Relaxed structures from a DFT study of La on Si's site in SiC (F-43m)

They can include metastable forms and reference structures, such as a clean host or a free molecule. Learned potentials proposed many of the starting structures, and made any amorphous part.

A periodic cell (C72LaSi71, charge +2, atomic moments summing to 0.6 μB), relaxed in r2SCAN:
144
Lattice="-8.7134 -6.535 6.535 -8.7134 -6.535 -6.535 8.7134 -6.535 6.535" pbc="T T T"
C -10.033 -7.937 -5.126
Si -6.491 -6.564 -4.313
C -7.636 -7.632 -3.261
C -5.436 -5.432 -3.243
Si -6.54 -8.72 -2.166
Si -8.719 -6.541 -2.165
Si -4.355 -6.534 -2.168
Si -10.902 -8.74 -2.148
C -11.999 -9.812 -1.078
C -7.626 -9.812 -1.082
C -3.329 -9.741 -1.124
C -9.808 -7.631 -1.088
C -5.467 -7.609 -1.09
C -3.268 -5.445 -1.086
Si -8.719 -13.068 0
La -0.386 -13.016 0.037
Si -10.903 -10.899 0.004
Si -6.536 -10.895 0.004
Si -2.275 -10.768 -0.014
Si -8.718 -8.721 0.002
Si -4.392 -8.68 0.005
Si -6.558 -6.533 0.001
Si -2.18 -6.535 0
Si -4.384 -4.385 -0.004
Si -0.003 -4.368 0.007
Si -2.252 -2.295 0.008
C -11.996 -11.978 1.089
C -7.624 -11.988 1.081
C -3.242 -11.991 1.077
C -9.81 -9.807 1.086
C -5.444 -9.805 1.086
C -1.097 -9.798 1.078
C -7.635 -7.627 1.089
C -3.272 -7.621 1.082
C 1.078 -7.624 1.095
C -5.463 -5.456 1.086
C -1.096 -5.45 1.096
C -3.318 -3.318 1.122
C 1.081 -3.278 1.095
C 1.283 -11.781 1.288
Si -10.904 -13.064 2.169
Si -6.535 -13.065 2.173
Si -13.069 -10.887 2.18
Si -8.718 -10.906 2.163
Si -4.362 -10.883 2.185
Si -0.023 -10.824 2.242
Si -10.894 -8.72 2.17
Si -6.541 -8.718 2.175
Si -2.195 -8.699 2.187
Si 2.176 -8.698 2.184
Si -4.363 -6.539 2.172
Si -0.008 -6.536 2.187
Si -2.189 -4.39 2.204
Si 2.172 -4.367 2.179
Si -2.269 -13.08 2.296
Si 0.019 -2.296 2.286
C -7.632 -9.83 3.239
C -5.44 -7.626 3.244
C -7.626 -14.151 3.256
C -3.324 -14.192 3.321
C -12 -14.145 3.255
C -9.81 -11.982 3.26
C -5.443 -11.983 3.263
C -1.095 -11.988 3.268
C -11.977 -9.8 3.268
C -3.271 -9.801 3.267
C 1.09 -9.768 3.299
C -9.802 -7.617 3.268
C -1.1 -7.622 3.273
C 3.275 -7.619 3.273
C -3.285 -5.459 3.275
C 1.088 -5.454 3.276
C -1.107 -3.337 3.336
C 3.248 -3.261 3.259
Si -10.904 -15.214 4.329
Si -6.539 -15.235 4.346
Si -8.719 -13.066 4.346
Si -10.894 -10.899 4.349
Si -8.69 -8.742 4.331
Si -6.53 -6.551 4.341
Si 4.322 -4.341 4.342
Si -4.39 -13.064 4.385
Si -6.539 -10.893 4.351
Si -2.195 -10.882 4.369
Si 2.175 -10.883 4.369
Si -4.372 -8.714 4.355
Si -0.014 -8.691 4.378
Si 4.362 -8.718 4.35
Si -2.194 -6.538 4.366
Si 2.178 -6.537 4.36
Si -4.367 -4.361 4.354
Si -0.001 -4.397 4.396
C -10.047 -18.183 5.125
C -7.527 -7.73 5.347
C -7.636 -16.329 5.436
C -9.809 -14.155 5.437
C -7.634 -11.98 5.439
C -3.27 -11.988 5.447
C 1.078 -11.974 5.444
C -5.438 -9.827 5.443
C -1.1 -9.796 5.446
C 3.275 -9.795 5.449
C -3.287 -7.624 5.444
C -5.458 -5.448 5.442
C 3.271 -5.445 5.445
C -5.467 -14.16 5.457
C -9.803 -9.805 5.453
C 1.09 -7.617 5.451
C 5.484 -7.607 5.46
C -1.101 -5.462 5.462
Si -6.491 -17.379 6.505
Si -8.718 -15.232 6.526
Si -4.354 -15.236 6.534
Si -6.556 -13.068 6.534
Si -2.178 -13.07 6.533
Si -4.361 -10.897 6.529
Si -0.007 -10.881 6.533
Si -6.529 -8.733 6.519
Si -2.195 -8.703 6.529
Si 2.178 -8.709 6.532
Si -4.368 -6.534 6.535
Si 4.35 -6.533 6.534
C -5.435 -16.31 7.636
C -3.267 -14.154 7.624
C -5.464 -11.981 7.612
C -1.095 -11.974 7.619
C -3.285 -9.793 7.609
C 1.088 -9.793 7.615
C -5.457 -7.627 7.62
C -1.102 -7.606 7.605
C 3.272 -7.623 7.622
Si -4.385 -13.072 8.683
Si -0.005 -13.063 8.702
Si -2.189 -10.864 8.677
Si 2.171 -10.891 8.702
Si -4.367 -8.713 8.707
Si -0.001 -8.672 8.671
Si 4.324 -8.727 8.725
C -1.109 -9.73 9.73
C 1.079 -11.975 9.794
C -3.318 -11.944 9.751
C 3.248 -9.809 9.806
Si -2.255 -13.061 10.773
Si 0.017 -10.78 10.771

A periodic cell (C72LaSi71, charge +1), relaxed in r2SCAN:
144
Lattice="-8.7134 -6.535 6.535 -8.7134 -6.535 -6.535 8.7134 -6.535 6.535" pbc="T T T"
Si -6.506 -6.53 -4.321
C -7.625 -7.629 -3.255
C -5.423 -5.442 -3.232
Si -10.895 -8.736 -2.159
Si -6.542 -8.711 -2.168
Si -8.712 -6.541 -2.172
Si -4.354 -6.526 -2.164
C -11.995 -9.81 -1.083
C -7.622 -9.811 -1.08
C -3.342 -9.727 -1.125
C -9.803 -7.632 -1.088
C -5.469 -7.604 -1.085
C -3.262 -5.446 -1.076
Si -10.903 -10.897 0.003
Si -6.535 -10.895 0.004
Si -2.288 -10.763 -0.019
Si -8.716 -8.721 0.002
Si -4.395 -8.673 0.006
Si -6.558 -6.528 0.002
Si -2.175 -6.534 0.004
Si -4.377 -4.377 0.002
Si 0.001 -4.365 0.007
Si -2.225 -2.263 0.016
C -11.995 -11.976 1.088
C -7.623 -11.99 1.083
C -3.241 -11.987 1.072
C -9.808 -9.806 1.089
C -5.441 -9.806 1.087
C -1.092 -9.811 1.076
C -7.634 -7.626 1.093
C -3.267 -7.623 1.087
C 1.079 -7.628 1.091
C -5.463 -5.454 1.092
C -1.09 -5.449 1.098
C -3.306 -3.305 1.112
C 1.087 -3.282 1.095
C 1.226 -11.873 1.25
C -1.245 -1.339 1.338
Si -10.906 -13.062 2.168
Si -6.533 -13.069 2.175
Si -13.075 -10.89 2.187
Si -8.719 -10.909 2.162
Si -4.354 -10.888 2.183
Si 0.023 -10.867 2.22
Si -10.895 -8.719 2.176
Si -6.54 -8.721 2.173
Si -2.182 -8.71 2.183
Si 2.174 -8.709 2.185
Si -4.357 -6.537 2.173
Si -0.003 -6.539 2.186
Si -2.183 -4.378 2.2
Si 2.172 -4.367 2.177
Si -2.224 -13.084 2.262
Si 0.021 -2.264 2.264
C -7.628 -9.834 3.234
C -5.436 -7.633 3.243
C -7.625 -14.156 3.26
C -3.304 -14.183 3.303
C -11.999 -14.141 3.257
C -9.811 -11.983 3.261
C -5.439 -11.987 3.261
C -1.087 -11.986 3.271
C -11.978 -9.801 3.271
C -3.264 -9.806 3.265
C 1.085 -9.769 3.298
C -9.805 -7.612 3.279
C -1.096 -7.624 3.272
C 3.271 -7.623 3.27
C -3.282 -5.454 3.275
C 1.09 -5.455 3.276
C -1.093 -3.326 3.324
C 3.244 -3.258 3.258
Si -10.91 -15.208 4.33
Si -8.72 -13.068 4.346
Si -6.532 -10.899 4.35
Si -8.692 -8.76 4.332
Si -6.515 -6.557 4.348
Si 4.317 -4.336 4.337
Si -6.541 -15.247 4.356
Si -4.376 -13.073 4.376
Si -10.895 -10.898 4.355
Si -2.182 -10.891 4.362
Si 2.18 -10.885 4.362
Si -4.362 -8.723 4.355
Si -0.006 -8.698 4.373
Si 4.359 -8.718 4.353
Si -2.19 -6.538 4.362
Si 2.179 -6.539 4.36
Si -4.369 -4.362 4.362
Si 0 -4.389 4.389
C -7.483 -7.792 5.337
C -7.641 -16.346 5.443
C -9.807 -14.157 5.439
C -7.634 -11.982 5.436
C -3.261 -11.996 5.446
C 1.079 -11.971 5.446
C -5.421 -9.841 5.441
C -1.098 -9.797 5.448
C -3.282 -7.624 5.441
C 3.271 -5.445 5.445
C -5.463 -14.163 5.454
C -9.802 -9.808 5.453
C 3.274 -9.797 5.451
C 1.09 -7.618 5.455
C 5.472 -7.608 5.452
C -5.459 -5.451 5.451
C -1.098 -5.46 5.459
La 8.392 -6.43 6.421
Si -8.72 -15.243 6.528
Si -4.356 -15.243 6.537
Si -6.557 -13.073 6.529
Si -2.175 -13.075 6.534
Si -4.353 -10.909 6.526
Si -0.007 -10.883 6.533
Si -6.504 -8.753 6.532
Si -2.193 -8.705 6.527
Si 2.18 -8.711 6.533
Si -4.368 -6.539 6.538
Si -0.004 -6.532 6.532
Si 4.353 -6.533 6.533
Si -6.516 -17.418 6.557
C -5.435 -16.314 7.631
C -3.266 -14.157 7.624
C -5.469 -11.985 7.605
C -1.094 -11.975 7.622
C -3.286 -9.793 7.607
C 1.088 -9.796 7.62
C -5.452 -7.628 7.627
C -1.102 -7.604 7.603
C 3.273 -7.624 7.623
Si -4.395 -13.077 8.674
Si -0.008 -13.065 8.708
Si -2.197 -10.866 8.674
Si 2.172 -10.891 8.712
Si -4.368 -8.709 8.708
Si -0.002 -8.669 8.669
Si 4.336 -8.724 8.723
C -3.342 -11.945 9.73
C -1.118 -9.723 9.723
C 1.072 -11.98 9.812
C 3.253 -9.808 9.808
Si -2.288 -13.051 10.764
Si -0.007 -10.773 10.774
C -1.425 -11.609 11.61

A periodic cell (C36LaSi35, charge +2, net moment 1 μB), relaxed in HSE06:
72
Lattice="0 -4.3567 8.7134 8.7134 0 4.3567 -4.3567 8.7134 0" pbc="T T T"
C -1.073 3.255 1.073
C 1.369 1.334 1.337
Si 2.276 -0.03 2.242
Si -2.174 4.353 2.18
Si 0.01 6.515 2.167
Si 0.003 2.265 2.251
C -1.073 1.091 3.232
C 1.1 -1.093 3.254
C 3.318 1.102 3.303
C 1.123 3.304 3.3
C -1.078 5.436 3.26
C 3.271 5.461 3.272
C 1.11 7.625 3.273
Si 0.018 0.023 4.328
Si -2.171 2.18 4.349
Si 2.109 6.445 4.345
Si 4.379 -0.008 4.371
La 8.543 0.105 4.444
Si 2.2 2.183 4.373
Si 6.452 2.279 4.352
Si -0.006 4.348 4.362
Si 4.337 4.38 4.364
Si -2.159 6.522 4.351
C 3.277 -1.098 5.437
C 1.102 1.084 5.432
C 5.478 1.082 5.44
C -1.067 3.246 5.416
C -3.26 5.435 5.439
C 5.455 5.441 5.444
C 3.28 3.269 5.453
C 1.056 5.404 5.468
C 3.011 7.325 5.732
Si 0.026 -2.098 6.425
Si 2.192 0 6.516
Si 0.007 2.161 6.524
Si 4.36 2.184 6.54
Si -2.152 4.321 6.504
Si 2.175 4.33 6.548
Si -0.016 6.52 6.53
Si 6.46 0.001 6.622
Si 4.386 6.437 6.618
C -3.141 3.143 7.512
C 1.1 -1.111 7.612
C 5.395 -1.114 7.649
C -1.056 1.053 7.617
C 3.269 1.086 7.612
C 1.083 3.25 7.622
C 5.456 3.26 7.621
C -1.101 5.429 7.611
C 3.257 5.39 7.67
Si 6.526 -2.185 8.704
Si 2.267 -2.118 8.68
Si 0.022 -0.009 8.698
Si 4.355 0.016 8.711
Si -2.145 2.144 8.689
Si 2.178 2.166 8.705
Si -0.017 4.34 8.687
Si 4.365 4.326 8.732
C 7.615 -1.044 9.735
C 5.396 -3.258 9.762
C 3.293 -1.048 9.812
C 1.098 1.077 9.797
C 5.455 1.078 9.762
C -1.079 3.253 9.799
C 3.271 3.25 9.812
Si 2.105 4.335 10.796
Si 4.354 -2.161 10.887
Si 2.189 0.016 10.892
Si 6.543 0.022 10.868
Si 4.388 2.151 10.869
C 7.353 -2.977 11.67
C 5.409 -1.03 11.958

A periodic cell (C36LaSi35, charge +1), relaxed in HSE06:
72
Lattice="0 -4.3567 8.7134 8.7134 0 4.3567 -4.3567 8.7134 0" pbc="T T T"
C -1.07 3.24 1.079
C 1.281 1.183 1.267
Si 2.243 -0.017 2.235
Si 0.037 2.198 2.22
Si -2.166 4.34 2.194
Si 2.183 4.366 2.192
Si 0.015 6.52 2.193
C -1.072 1.097 3.247
C 1.112 -1.106 3.285
C 3.319 1.087 3.314
C 1.113 3.285 3.292
C -1.078 5.432 3.281
C 3.261 5.464 3.286
C 1.114 7.634 3.286
Si 0.024 0.026 4.322
Si -2.164 2.173 4.346
Si 4.38 0.002 4.383
Si 2.202 2.175 4.372
Si 6.423 2.301 4.352
Si 0.009 4.347 4.368
Si 4.333 4.392 4.38
Si -2.163 6.524 4.372
Si 2.157 6.49 4.399
C 1.105 1.078 5.444
C 5.482 1.09 5.448
C -1.063 3.239 5.428
C 3.28 -1.098 5.454
C 3.276 3.27 5.46
C -3.279 5.425 5.472
C 1.064 5.413 5.471
C 5.464 5.425 5.468
C 3.175 7.444 5.63
Si -0.007 -2.065 6.413
Si 2.189 -0.009 6.534
Si 0.017 2.154 6.539
Si 4.364 2.181 6.546
Si -2.129 4.322 6.51
Si -0.008 6.523 6.539
Si 6.53 -0.019 6.581
Si 2.18 4.342 6.558
Si 4.376 6.481 6.597
C -3.073 3.064 7.523
C 1.091 -1.13 7.625
C 5.414 -1.093 7.626
C -1.042 1.036 7.625
C 3.266 1.089 7.625
C 1.087 3.252 7.635
C 5.455 3.259 7.637
C -1.107 5.429 7.617
C 3.271 5.401 7.673
Si 2.231 -2.166 8.735
Si 6.52 -2.175 8.684
Si 0.026 -0.024 8.714
Si 4.355 0.006 8.706
Si -2.113 2.107 8.736
Si 2.176 2.167 8.723
Si -0.034 4.335 8.689
Si 4.357 4.332 8.735
C 5.366 -3.238 9.736
C 7.598 -1.023 9.721
C 3.274 -1.05 9.807
C 1.096 1.077 9.813
C 5.453 1.079 9.76
C -1.07 3.246 9.819
C 3.268 3.267 9.842
Si 2.055 4.365 10.782
Si 4.329 -2.159 10.891
Si 6.534 0.027 10.873
Si 4.377 2.122 10.879
C 7.251 -2.899 11.617
C 5.38 -1.008 11.954
La 8.554 -4.189 12.868

A periodic cell (C36LaSi35, charge -1), relaxed in HSE06:
72
Lattice="0 -4.3567 8.7134 8.7134 0 4.3567 -4.3567 8.7134 0" pbc="T T T"
C -1.076 3.261 1.079
C 1.332 1.315 1.323
Si 2.239 0.034 2.232
Si 0.048 2.236 2.219
Si -2.174 4.356 2.174
Si 2.188 4.379 2.195
Si 0 6.54 2.181
C -1.07 1.096 3.231
C 1.093 -1.085 3.26
C 3.327 1.101 3.325
C 1.107 3.322 3.31
C -1.088 5.445 3.266
C 3.26 5.474 3.285
C 1.095 7.632 3.279
Si 0.009 0.026 4.322
Si -2.162 2.169 4.331
Si 6.486 2.239 4.316
Si 4.385 0.005 4.384
Si 2.195 2.192 4.367
Si 0.002 4.356 4.36
Si 4.335 4.392 4.362
Si -2.18 6.533 4.355
Si 2.125 6.493 4.404
C 3.268 -1.092 5.446
C 1.102 1.088 5.439
C -1.053 3.241 5.389
C -3.276 5.432 5.444
C 5.445 5.45 5.448
C 5.473 1.088 5.456
C 3.273 3.277 5.458
C 1.035 5.407 5.471
C 3.051 7.394 5.677
Si -0.035 -2.127 6.468
Si 2.179 -0.008 6.532
Si 0.006 2.163 6.525
Si 4.363 2.18 6.536
Si -2.142 4.307 6.478
Si 2.169 4.349 6.55
Si -0.026 6.521 6.543
Si 6.498 -0.039 6.584
Si 4.328 6.485 6.59
C -3.043 3.035 7.407
C 1.099 -1.118 7.623
C 5.384 -1.105 7.647
C -1.036 1.032 7.616
C 3.26 1.094 7.619
C 1.079 3.255 7.626
C 5.452 3.264 7.622
C -1.126 5.426 7.614
C 3.262 5.389 7.679
Si 6.514 -2.181 8.704
Si 2.234 -2.136 8.748
Si 0.028 -0.026 8.708
Si 4.351 0.002 8.706
Si -2.129 2.123 8.681
Si 2.174 2.178 8.721
Si -0.036 4.35 8.688
Si 4.353 4.326 8.737
C 5.377 -3.265 9.749
C 7.621 -1.038 9.732
C 5.458 1.06 9.736
C 3.297 -1.026 9.813
C 1.09 1.088 9.808
C -1.096 3.265 9.799
C 3.269 3.252 9.828
Si 2.117 4.392 10.837
Si 4.353 -2.155 10.892
Si 6.537 0.009 10.869
Si 4.396 2.124 10.854
C 7.381 -3.026 11.731
C 5.398 -1.022 11.977
La 8.703 -4.343 13.062

A periodic cell (C36LaSi35, net moment 1 μB), relaxed in HSE06:
72
Lattice="0 -4.3567 8.7134 8.7134 0 4.3567 -4.3567 8.7134 0" pbc="T T T"
C -1.068 3.254 1.084
C 1.302 1.254 1.287
Si 2.237 0.012 2.223
Si 0.056 2.217 2.221
Si -2.168 4.352 2.186
Si 2.191 4.37 2.195
Si 0.008 6.525 2.183
C -1.069 1.096 3.237
C 1.107 -1.098 3.271
C 3.323 1.092 3.316
C 1.114 3.306 3.306
C -1.077 5.436 3.274
C 3.262 5.467 3.287
C 1.107 7.626 3.286
Si 0.021 0.027 4.316
Si -2.16 2.168 4.34
Si 4.383 0.002 4.38
Si 2.203 2.186 4.37
Si 6.446 2.285 4.36
Si 0.008 4.345 4.365
Si 4.335 4.395 4.375
Si -2.165 6.528 4.358
Si 2.141 6.483 4.413
C 3.279 -1.098 5.447
C 1.11 1.081 5.439
C -1.056 3.239 5.406
C 5.481 1.084 5.454
C 3.279 3.273 5.464
C -3.267 5.428 5.453
C 1.048 5.405 5.473
C 5.457 5.439 5.461
C 3.1 7.409 5.666
Si 0.012 -2.085 6.427
Si 2.193 -0.007 6.531
Si 0.013 2.157 6.527
Si 4.368 2.181 6.546
Si -2.139 4.304 6.5
Si -0.014 6.519 6.545
Si 6.511 -0.039 6.593
Si 2.174 4.343 6.558
Si 4.35 6.482 6.595
C -3.075 3.065 7.466
C 1.103 -1.118 7.623
C 5.394 -1.102 7.644
C -1.04 1.037 7.62
C 3.271 1.087 7.623
C 1.084 3.248 7.632
C 5.457 3.262 7.631
C -1.115 5.427 7.615
C 3.267 5.391 7.68
Si 2.233 -2.155 8.745
Si 6.517 -2.18 8.694
Si 0.027 -0.023 8.708
Si 4.356 0 8.714
Si -2.133 2.126 8.701
Si 2.179 2.165 8.719
Si -0.037 4.338 8.686
Si 4.357 4.329 8.737
C 5.375 -3.256 9.748
C 7.615 -1.034 9.726
C 3.29 -1.04 9.81
C 1.096 1.079 9.809
C 5.457 1.069 9.752
C -1.081 3.252 9.809
C 3.272 3.253 9.831
Si 2.078 4.35 10.795
Si 4.341 -2.157 10.892
Si 6.539 0.02 10.869
Si 4.396 2.125 10.87
C 7.279 -2.913 11.621
C 5.395 -1.017 11.966
La 8.572 -4.238 12.964

A periodic cell (C36LaSi35, charge +3), relaxed in HSE06:
72
Lattice="0 -4.3567 8.7134 8.7134 0 4.3567 -4.3567 8.7134 0" pbc="T T T"
C -1.069 3.269 1.068
C 1.268 1.25 1.25
Si 2.233 -0.033 2.215
Si -0.01 2.238 2.216
Si -2.159 4.354 2.188
Si 0.03 6.528 2.179
C -1.072 1.101 3.243
C 1.108 -1.096 3.272
C 3.297 1.103 3.29
C 1.115 3.279 3.285
C -1.065 5.447 3.264
C 3.274 5.461 3.284
C 1.141 7.64 3.29
Si 0.023 0.031 4.326
Si -2.176 2.181 4.349
Si 6.469 2.301 4.344
Si 4.379 -0.003 4.366
La 8.347 0.008 4.361
Si 2.192 2.177 4.37
Si -0.021 4.349 4.366
Si 4.344 4.37 4.371
Si 2.108 6.422 4.374
Si -2.143 6.538 4.355
C 3.288 -1.086 5.442
C 1.099 1.093 5.436
C 5.503 1.08 5.425
C -1.085 3.243 5.443
C -3.253 5.452 5.432
C 3.283 3.265 5.453
C 1.053 5.392 5.482
C 5.456 5.432 5.457
C 3.076 7.313 5.769
Si 0.049 -2.058 6.406
Si 2.202 0.019 6.517
Si 0.01 2.166 6.537
Si 4.379 2.187 6.537
Si -2.149 4.381 6.508
Si -0.016 6.527 6.535
Si 6.471 0.005 6.647
Si 2.182 4.322 6.562
Si 4.407 6.416 6.66
C -3.114 3.121 7.493
C 1.102 -1.077 7.601
C 5.409 -1.121 7.647
C -1.075 1.065 7.611
C 3.285 1.096 7.61
C 1.084 3.251 7.632
C 5.465 3.267 7.624
C -1.099 5.446 7.622
C 3.262 5.38 7.69
Si 6.538 -2.182 8.71
Si 2.219 -2.132 8.681
Si 0.023 0.002 8.701
Si 4.348 0.008 8.703
Si -2.13 2.136 8.741
Si 2.184 2.168 8.704
Si -0.016 4.346 8.691
Si 4.379 4.325 8.74
C 7.621 -1.027 9.725
C 5.395 -3.243 9.766
C 3.269 -1.061 9.81
C 1.101 1.087 9.798
C 5.455 1.064 9.758
C -1.069 3.261 9.81
C 3.281 3.256 9.822
Si 2.11 4.355 10.777
Si 4.337 -2.164 10.883
Si 2.176 0.013 10.889
Si 6.544 0.014 10.861
Si 4.365 2.124 10.85
C 7.428 -2.952 11.658
C 5.406 -1.039 11.946

A periodic cell (C36LaSi35, charge +2, net moment 1 μB), relaxed in DD-RSH-CAM:
72
Lattice="0 -4.3567 8.7134 8.7134 0 4.3567 -4.3567 8.7134 0" pbc="T T T"
C -1.074 3.256 1.073
C 1.372 1.337 1.341
Si 2.277 -0.029 2.244
Si -2.175 4.354 2.181
Si 0.01 6.515 2.168
Si 0.002 2.265 2.252
C -1.073 1.09 3.233
C 1.099 -1.092 3.254
C 3.318 1.103 3.304
C 1.124 3.305 3.3
C -1.079 5.436 3.26
C 3.272 5.461 3.272
C 1.11 7.626 3.274
Si 0.017 0.022 4.329
Si -2.171 2.181 4.349
Si 2.109 6.445 4.345
Si 4.378 -0.008 4.372
La 8.554 0.106 4.444
Si 2.199 2.183 4.373
Si 6.452 2.277 4.353
Si -0.006 4.348 4.362
Si 4.337 4.38 4.363
Si -2.161 6.522 4.351
C 3.276 -1.098 5.437
C 1.102 1.085 5.433
C 5.477 1.082 5.439
C -1.067 3.247 5.415
C -3.261 5.434 5.44
C 5.454 5.442 5.443
C 3.28 3.269 5.453
C 1.056 5.404 5.468
C 3.01 7.326 5.729
Si 0.025 -2.099 6.426
Si 2.191 0 6.516
Si 0.007 2.161 6.525
Si 4.36 2.183 6.539
Si -2.151 4.321 6.503
Si 2.175 4.33 6.548
Si -0.016 6.52 6.53
Si 6.461 0.001 6.621
Si 4.384 6.438 6.617
C -3.139 3.141 7.509
C 1.099 -1.112 7.613
C 5.395 -1.114 7.648
C -1.055 1.053 7.617
C 3.268 1.085 7.612
C 1.083 3.25 7.623
C 5.455 3.259 7.62
C -1.101 5.428 7.612
C 3.256 5.39 7.67
Si 6.526 -2.185 8.704
Si 2.268 -2.117 8.68
Si 0.021 -0.009 8.699
Si 4.356 0.016 8.71
Si -2.144 2.143 8.689
Si 2.178 2.166 8.705
Si -0.017 4.34 8.688
Si 4.364 4.326 8.731
C 7.614 -1.045 9.736
C 5.396 -3.258 9.761
C 3.293 -1.047 9.812
C 1.097 1.078 9.797
C 5.455 1.077 9.761
C -1.08 3.253 9.799
C 3.272 3.25 9.812
Si 2.105 4.335 10.796
Si 4.354 -2.161 10.887
Si 2.189 0.016 10.893
Si 6.543 0.022 10.869
Si 4.388 2.15 10.867
C 7.352 -2.979 11.671
C 5.409 -1.03 11.957

A periodic cell (C36LaSi35, charge +1), relaxed in DD-RSH-CAM:
72
Lattice="0 -4.3567 8.7134 8.7134 0 4.3567 -4.3567 8.7134 0" pbc="T T T"
C -1.07 3.241 1.079
C 1.286 1.187 1.272
Si 2.244 -0.018 2.236
Si 0.036 2.199 2.221
Si -2.166 4.341 2.194
Si 2.183 4.366 2.192
Si 0.015 6.52 2.192
C -1.072 1.097 3.248
C 1.112 -1.105 3.285
C 3.319 1.087 3.315
C 1.113 3.286 3.293
C -1.078 5.432 3.28
C 3.261 5.464 3.286
C 1.113 7.634 3.287
Si 0.024 0.026 4.322
Si -2.164 2.173 4.346
Si 4.38 0.002 4.383
Si 2.201 2.176 4.372
Si 6.423 2.301 4.352
Si 0.009 4.347 4.367
Si 4.333 4.392 4.38
Si -2.163 6.525 4.371
Si 2.155 6.489 4.398
C 1.105 1.079 5.444
C 5.482 1.089 5.449
C -1.062 3.239 5.427
C 3.28 -1.098 5.453
C 3.275 3.27 5.46
C -3.278 5.425 5.47
C 1.062 5.412 5.471
C 5.464 5.426 5.468
C 3.171 7.44 5.634
Si -0.006 -2.066 6.413
Si 2.19 -0.009 6.534
Si 0.017 2.154 6.539
Si 4.364 2.181 6.546
Si -2.128 4.322 6.509
Si -0.008 6.523 6.539
Si 6.529 -0.018 6.582
Si 2.18 4.342 6.558
Si 4.377 6.48 6.598
C -3.068 3.059 7.519
C 1.091 -1.13 7.626
C 5.413 -1.093 7.627
C -1.041 1.035 7.626
C 3.266 1.089 7.625
C 1.087 3.253 7.635
C 5.455 3.259 7.637
C -1.107 5.429 7.617
C 3.272 5.4 7.673
Si 2.232 -2.165 8.734
Si 6.521 -2.175 8.684
Si 0.026 -0.025 8.714
Si 4.354 0.006 8.706
Si -2.112 2.106 8.736
Si 2.176 2.167 8.723
Si -0.034 4.335 8.689
Si 4.357 4.331 8.735
C 5.366 -3.238 9.736
C 7.598 -1.023 9.721
C 3.274 -1.05 9.808
C 1.096 1.077 9.813
C 5.453 1.078 9.759
C -1.07 3.246 9.819
C 3.268 3.266 9.842
Si 2.055 4.364 10.782
Si 4.329 -2.159 10.891
Si 6.534 0.027 10.874
Si 4.376 2.12 10.878
C 7.243 -2.891 11.609
C 5.379 -1.008 11.954
La 8.559 -4.194 12.871

A periodic cell (C36LaSi35, charge -1), relaxed in DD-RSH-CAM:
72
Lattice="0 -4.3567 8.7134 8.7134 0 4.3567 -4.3567 8.7134 0" pbc="T T T"
C -1.076 3.262 1.078
C 1.334 1.317 1.325
Si 2.24 0.034 2.232
Si 0.047 2.237 2.22
Si -2.174 4.356 2.174
Si 2.187 4.379 2.195
Si 0 6.54 2.181
C -1.07 1.096 3.231
C 1.093 -1.084 3.261
C 3.327 1.101 3.325
C 1.107 3.322 3.31
C -1.088 5.445 3.265
C 3.26 5.473 3.285
C 1.095 7.632 3.28
Si 0.008 0.026 4.323
Si -2.163 2.169 4.332
Si 6.485 2.239 4.317
Si 4.384 0.005 4.384
Si 2.194 2.192 4.367
Si 0.002 4.356 4.36
Si 4.335 4.392 4.362
Si -2.18 6.533 4.355
Si 2.124 6.493 4.403
C 3.268 -1.092 5.446
C 1.102 1.088 5.439
C -1.054 3.242 5.389
C -3.277 5.431 5.444
C 5.445 5.45 5.448
C 5.472 1.088 5.456
C 3.273 3.276 5.458
C 1.035 5.407 5.47
C 3.05 7.392 5.678
Si -0.035 -2.127 6.468
Si 2.179 -0.007 6.533
Si 0.006 2.164 6.525
Si 4.363 2.18 6.536
Si -2.142 4.308 6.477
Si 2.169 4.349 6.549
Si -0.026 6.521 6.543
Si 6.498 -0.039 6.584
Si 4.329 6.485 6.59
C -3.041 3.033 7.406
C 1.099 -1.118 7.624
C 5.383 -1.105 7.647
C -1.036 1.032 7.617
C 3.261 1.093 7.62
C 1.08 3.256 7.625
C 5.452 3.263 7.621
C -1.126 5.426 7.614
C 3.263 5.389 7.678
Si 6.515 -2.181 8.704
Si 2.235 -2.136 8.747
Si 0.028 -0.025 8.708
Si 4.352 0.002 8.707
Si -2.129 2.123 8.682
Si 2.174 2.178 8.721
Si 4.353 4.326 8.736
Si -0.036 4.35 8.687
C 5.377 -3.266 9.749
C 7.621 -1.038 9.732
C 5.457 1.059 9.737
C 3.298 -1.026 9.812
C 1.09 1.088 9.808
C -1.096 3.266 9.798
C 3.27 3.252 9.828
Si 2.117 4.391 10.837
Si 4.353 -2.156 10.892
Si 6.537 0.009 10.869
Si 4.395 2.124 10.854
C 7.379 -3.024 11.729
C 5.398 -1.022 11.978
La 8.703 -4.344 13.062
